Cubic V3Al2N from first principles

This crystal was built from V3Ga2N (P4132) by replacing Ga by Al.

PBEsol: plane-wave DFT (VASP), gave the structure
PET-OMat-S: machine-learned potential, relaxed for itself

Computing times, on virtual CPUs of a shared server
Method | k-points | One run
PBEsol (VASP) | 5×5×5 | 3.2 min on 2 CPUs
TPSS (VASP) | 5×5×5 | 4.4 min on 4 CPUs
PET-OMat-S | n/a | under 1 s on 1 CPU
One run is the wall time to compute the 24-atom cell from scratch, at fixed geometry with those k-points, plus any analysis of its bands, orbitals and charges, which differs between methods.

The density of states is a broadened average over interpolated bands, and can be 20% or more from the value at the Fermi level itself.

Formation energy (eV/atom): PBEsol gives −0.697, PET-OMat-S gives −0.643
Volume per atom (Å³): PBEsol gives 11.78, PET-OMat-S gives 12.13
Bulk modulus (GPa): PET-OMat-S gives 186
Density of states within 0.4 eV of E_F (states/eV per atom): PBEsol gives 0.60

It has no band gap in PBEsol, and the states at the Fermi level are mainly V d.

At 0 K, PET-OMat-S finds no imaginary vibration at the zone centre.

Cubic, P4132 (No. 213), with a = 6.563 Å
N 4a (0.375, 0.375, 0.375)
V 12d (0.125, 0.207, 0.457)
Al 8c (0.069, 0.069, 0.069)